Relaxed structures: Cd2HgZnTe4

In Cd2HgZnTe4, every Te atom was replaced by S or Se. Each began in the structure of Cd2HgZnTe4, and the atoms and the lattice relaxed within its symmetry.

Cd2HgZnTe4 (R3m), relaxed in PBEsol (our DFT code):
{"group": "R3m", "cell": {"a": 4.514, "c": 44.4}, "sites": [["Cd", "3a", 0, 0, 0.252], ["Cd", "3a", 0, 0, 0.4998], ["Hg", "3a", 0, 0, 0.7471], ["Te", "3a", 0, 0, 0.1889], ["Te", "3a", 0, 0, 0.4368], ["Te", "3a", 0, 0, 0.6839], ["Te", "3a", 0, 0, 0.9411], ["Zn", "3a", 0, 0, 0.0004]]}

Cd2HgZnTe4 (R3m), relaxed in LDA (SIESTA):
{"group": "R3m", "cell": {"a": 4.486, "c": 44.021}, "sites": [["Cd", "3a", 0, 0, 0.5], ["Cd", "3a", 0, 0, 0.7483], ["Hg", "3a", 0, 0, 0.2524], ["Te", "3a", 0, 0, 0.0594], ["Te", "3a", 0, 0, 0.3159], ["Te", "3a", 0, 0, 0.5631], ["Te", "3a", 0, 0, 0.8113], ["Zn", "3a", 0, 0, 0.9997]]}

Cd2HgZnS4 (R3m), relaxed in PBEsol (our DFT code):
{"group": "R3m", "cell": {"a": 4.033, "c": 39.912}, "sites": [["Cd", "3a", 0, 0, 0.2525], ["Cd", "3a", 0, 0, 0.5], ["Hg", "3a", 0, 0, 0.746], ["S", "3a", 0, 0, 0.1897], ["S", "3a", 0, 0, 0.4372], ["S", "3a", 0, 0, 0.6827], ["S", "3a", 0, 0, 0.942], ["Zn", "3a", 0, 0, 0]]}

Cd2HgZnS4 (R3m), relaxed in LDA (SIESTA):
{"group": "R3m", "cell": {"a": 4.008, "c": 39.56}, "sites": [["Cd", "3a", 0, 0, 0.4999], ["Cd", "3a", 0, 0, 0.7475], ["Hg", "3a", 0, 0, 0.2539], ["S", "3a", 0, 0, 0.0583], ["S", "3a", 0, 0, 0.3174], ["S", "3a", 0, 0, 0.5628], ["S", "3a", 0, 0, 0.8104], ["Zn", "3a", 0, 0, 0.9999]]}

Cd2HgZnSe4 (R3m), relaxed in PBEsol (our DFT code):
{"group": "R3m", "cell": {"a": 4.223, "c": 41.668}, "sites": [["Cd", "3a", 0, 0, 0.2523], ["Cd", "3a", 0, 0, 0.5], ["Hg", "3a", 0, 0, 0.7464], ["Se", "3a", 0, 0, 0.1894], ["Se", "3a", 0, 0, 0.4371], ["Se", "3a", 0, 0, 0.6831], ["Se", "3a", 0, 0, 0.9416], ["Zn", "3a", 0, 0, 0.0002]]}

Cd2HgZnSe4 (R3m), relaxed in LDA (SIESTA):
{"group": "R3m", "cell": {"a": 4.205, "c": 41.255}, "sites": [["Cd", "3a", 0, 0, 0.4998], ["Cd", "3a", 0, 0, 0.7476], ["Hg", "3a", 0, 0, 0.2534], ["Se", "3a", 0, 0, 0.0587], ["Se", "3a", 0, 0, 0.3171], ["Se", "3a", 0, 0, 0.5629], ["Se", "3a", 0, 0, 0.8107], ["Zn", "3a", 0, 0, 0.9997]]}
